Relaxed structures: MnGa

In MnGa, one Mn atom in 13 (site 1 of 3) was replaced by Ti, Cu or Mo. All runs used one cell of 26 atoms, in which the atoms and the lattice relaxed.

MnGa (R-3m), spin-polarized, relaxed in PBEsol:
{"group": "R-3m", "cell": {"a": 12.319, "c": 7.624}, "sites": [["Ga", "3b", 0, 0, 0.5], ["Ga", "18f", 0, 0.387, 0], ["Ga", "18h", 0.1006, 0.5503, 0.593], ["Mn", "3a", 0, 0, 0], ["Mn", "18h", 0.0729, 0.1457, 0.2512], ["Mn", "18h", 0.1038, 0.5519, 0.2478]]}

Ti substituting for Mn (site 1 of 3) in MnGa (R-3m), 1 in 13, spin-polarized, relaxed in PBEsol:
{"group": "R-3m", "cell": {"a": 12.474, "c": 7.56}, "sites": [["Ga", "3b", 0, 0, 0.5], ["Ga", "18f", 0, 0.3876, 0], ["Ga", "18h", 0.0971, 0.5485, 0.5922], ["Mn", "18h", 0.0744, 0.1487, 0.2509], ["Mn", "18h", 0.1049, 0.5524, 0.2474], ["Ti", "3a", 0, 0, 0]]}

Ti substituting for Mn (site 1 of 3) in MnGa (R-3m), 1 in 13, spin-polarized, relaxed in r2SCAN (doubtful):
{"group": "R-3m", "cell": {"a": 12.956, "c": 7.834}, "sites": [["Ga", "3b", 0, 0, 0.5], ["Ga", "18f", 0, 0.3809, 0], ["Ga", "18h", 0.0975, 0.5488, 0.5881], ["Mn", "18h", 0.0773, 0.1547, 0.2423], ["Mn", "18h", 0.0986, 0.5493, 0.2349], ["Ti", "3a", 0, 0, 0]]}

Cu substituting for Mn (site 1 of 3) in MnGa (R-3m), 1 in 13, spin-polarized, relaxed in PBEsol:
{"group": "R-3m", "cell": {"a": 12.456, "c": 7.636}, "sites": [["Cu", "3a", 0, 0, 0], ["Ga", "3b", 0, 0, 0.5], ["Ga", "18f", 0, 0.3839, 0], ["Ga", "18h", 0.1008, 0.5504, 0.5873], ["Mn", "18h", 0.0749, 0.1499, 0.25], ["Mn", "18h", 0.0983, 0.5492, 0.2402]]}

Cu substituting for Mn (site 1 of 3) in MnGa (R-3m), 1 in 13, spin-polarized, relaxed in r2SCAN (doubtful):
{"group": "R-3m", "cell": {"a": 12.783, "c": 7.962}, "sites": [["Cu", "3a", 0, 0, 0], ["Ga", "3b", 0, 0, 0.5], ["Ga", "18f", 0, 0.3776, 0], ["Ga", "18h", 0.1008, 0.5504, 0.5871], ["Mn", "18h", 0.0751, 0.1502, 0.2457], ["Mn", "18h", 0.0936, 0.5468, 0.2329]]}

Mo substituting for Mn (site 1 of 3) in MnGa (R-3m), 1 in 13, spin-polarized, relaxed in PBEsol:
{"group": "R-3m", "cell": {"a": 12.502, "c": 7.604}, "sites": [["Ga", "3b", 0, 0, 0.5], ["Ga", "18f", 0, 0.3865, 0], ["Ga", "18h", 0.0963, 0.5481, 0.5899], ["Mn", "18h", 0.0743, 0.1486, 0.2495], ["Mn", "18h", 0.1025, 0.5512, 0.244], ["Mo", "3a", 0, 0, 0]]}

Mo substituting for Mn (site 1 of 3) in MnGa (R-3m), 1 in 13, spin-polarized, relaxed in r2SCAN (doubtful):
{"group": "R-3m", "cell": {"a": 12.879, "c": 7.904}, "sites": [["Ga", "3b", 0, 0, 0.5], ["Ga", "18f", 0, 0.3805, 0], ["Ga", "18h", 0.0977, 0.5488, 0.5891], ["Mn", "18h", 0.0755, 0.151, 0.2456], ["Mn", "18h", 0.0979, 0.549, 0.2339], ["Mo", "3a", 0, 0, 0]]}
